YLuBi (P4/nmm)

This crystal was built from YScSb (P4/nmm) by replacing Sc by Lu, then replacing Sb by Bi.

The geometry is from r2SCAN (VASP, 500 eV cutoff) under symmetry constraints. Single-point runs followed with LDA (GPAW). Values from PBEsol (VASP) and the machine-learned potential PET-OMAD-S follow a separate relaxation.

Computing times, on virtual CPUs of a shared Intel Xeon server
Method | k-points | One run
r2SCAN (VASP) | 8×8×4 | not given
r2SCAN (GPAW) | 8×8×4 | 3.5 min on 8 CPUs
PBEsol (VASP) | 8×8×4 | not given
LDA (GPAW) | 8×8×4 | 4 min on 2 CPUs
v2-sregTM (VASP) | 8×8×4 | not given
PET-OMAD-S | n/a | under 1 s on 1 CPU
One run is the wall time to compute the 6-atom cell from scratch, at fixed geometry with those k-points, plus any analysis of its bands, orbitals and charges, which differs between methods.

The density of states is a broadened average over interpolated bands, and can be 20% or more from the value at the Fermi level itself.

The crystal is tetragonal (P4/nmm). Its primitive cell in fractional coordinates:
a, b, c = 4.49, 4.49, 8.516 Å; α, β, γ = 90°, 90°, 90°
Lu 0 0 0
Lu 0.5 0.5 0
Y 0.5 0 0.3458
Y 0 0.5 0.6542
Bi 0.5 0 0.7196
Bi 0 0.5 0.2804

At 0 K, PET-OMAD-S finds it unstable, with imaginary vibration in a supercell of 24 atoms (down to 30i cm⁻¹).

Property | r2SCAN | PBEsol | PET-OMAD-S | LDA
Formation energy (eV/atom) | −0.737 | −0.657 | −0.629 | n/a
Volume per atom (Å³) | 28.61 | 27.63 | 27.67 | n/a
Bulk modulus (GPa) | n/a | n/a | 57 | n/a
Density of states at E_F (states/eV per atom) | 0.75 | 0.77 | n/a | 0.81

It has no band gap in r2SCAN, and the states at the Fermi level are mainly Lu d and Y d.